Tetragonal CaSc2CSn from first principles

This crystal was derived from MgSc2CSn (P4/mmm) by replacing Mg by Ag, then replacing Ag by Ca.

The geometry is from r2SCAN (VASP, 520 eV cutoff) under symmetry constraints. Values from PBEsol (GPAW), the machine-learned potential PET-OMAD-S and LAK (VASP) follow a separate relaxation.

Computing times, on virtual CPUs of a shared Intel Xeon server
Method | k-points | One run
r2SCAN (VASP) | 8×8×8 | not given
PBEsol (GPAW) | 8×8×8 | 15 min on 2 CPUs
LAK (VASP) | 8×8×8 | not given
HSE06 (VASP) | 8×8×8 | not given
PET-OMAD-S | n/a | under 1 s on 1 CPU
One run is the wall time to compute the 5-atom cell from scratch, at fixed geometry with those k-points, plus any analysis of its bands, orbitals and charges, which differs between methods. HSE06 (VASP) takes its exact exchange from every second k-point along each axis.

The formation energy's elemental references include diamond-cubic C. Optical values are for the mean permittivity over polarisations, from direct transitions, broadened by 0.1 eV or more, and lack excitons, local fields and phonons. They have a k-mesh of their own (16×16×16), which can leave them a few per cent off. Free electrons have Gaussian fillings of 0.2 eV here, and an assumed damping of 0.1 eV. In tests on known metals, the reflectance of orange or red light was typically 5 points off, but up to 30 in coloured ones such as copper and gold. In tests on known crystals, the index and extinction at 193 nm were typically 0.1 off, and at times 0.6.

data_CaSc2CSn
_symmetry_space_group_name_H-M 'P4/mmm'
_symmetry_Int_Tables_number 123
_cell_length_a 4.583
_cell_length_b 4.583
_cell_length_c 4.871
_cell_angle_alpha 90
_cell_angle_beta 90
_cell_angle_gamma 90
loop_
_atom_site_label
_atom_site_fract_x
_atom_site_fract_y
_atom_site_fract_z
C1 0 0 0.5
Ca1 0 0 0
Sc1 0 0.5 0.5
Sn1 0.5 0.5 0

At 0 K, PET-OMAD-S finds no imaginary vibration in a supercell of 40 atoms.

Formation energy (eV/atom): r2SCAN gives −0.720, PBEsol gives −0.630, PET-OMAD-S gives −0.648, LAK gives −0.594
Volume per atom (Å³): r2SCAN gives 20.46, PBEsol gives 19.81, PET-OMAD-S gives 19.78, LAK gives 20.94
Reflectance at 589 nm (%): r2SCAN gives 46.4, PBEsol gives 46.1
Refractive index at 589 nm: r2SCAN gives 3.72, PBEsol gives 3.67
Extinction coefficient at 193 nm: r2SCAN gives 1.77, PBEsol gives 1.63
Bulk modulus (GPa): PET-OMAD-S gives 84

It has no band gap in r2SCAN, and the states at the Fermi level are mainly Sc d. It has none in HSE06 either.